Crystal record: AlIn3Sb2Bi2 (Fmm2)

AlIn3Sb2Bi2 was modelled from In2SbBi (P4mm; itself made from InBi by substitution) by replacing 25% of the In by Al in an ordered pattern.

Method
GPAW relaxed the cell in PBE+D3(BJ), with GPAW's PBE PAW data sets, plane waves to 550 eV, Gaussian smearing of 0.1 eV, D3(BJ) dispersion.

Computing times, on virtual CPUs of a shared server
Method | k-points | One run
PBE+D3(BJ) (GPAW) | 8×8×8 | 3.2 min on 8 CPUs
One run is the wall time to compute the 8-atom cell from scratch, at fixed geometry with those k-points, plus any analysis of its bands, orbitals and charges, which differs between methods.

The density of states is a broadened average over interpolated bands, and can be 20% or more from the value at the Fermi level itself.

Properties
Property | PBE+D3(BJ)
Formation energy (eV/atom) | 0.039
Volume per atom (Å³) | 27.60
Density of states within 0.4 eV of E_F (states/eV per atom) | 0.33

It has no band gap in PBE+D3(BJ). Local-orbital optB88-vdW in the program SIESTA disagrees on the volume per atom, giving 30.61 Å³.

Stability
In PBE+D3(BJ) it is unstable against its elements.

Structure
The crystal is orthorhombic (Fmm2). Its primitive cell in JSON:
{"lattice_angstrom": [[4.7701, 0.0, 4.8355], [0.0, 4.7861, 4.8355], [0.0, -4.7861, 4.8355]], "species": ["Al", "In", "In", "In", "Sb", "Sb", "Bi", "Bi"], "fractional": [[0.5, 0.7588, 0.7588], [0.5, 0.2464, 0.2464], [0.0, 0.2521, 0.7521], [0.0, 0.7521, 0.2521], [0.5, 0.1693, 0.7036], [0.5, 0.7036, 0.1693], [0.9597, 0.3289, 0.3289], [0.0403, 0.7887, 0.7887]]}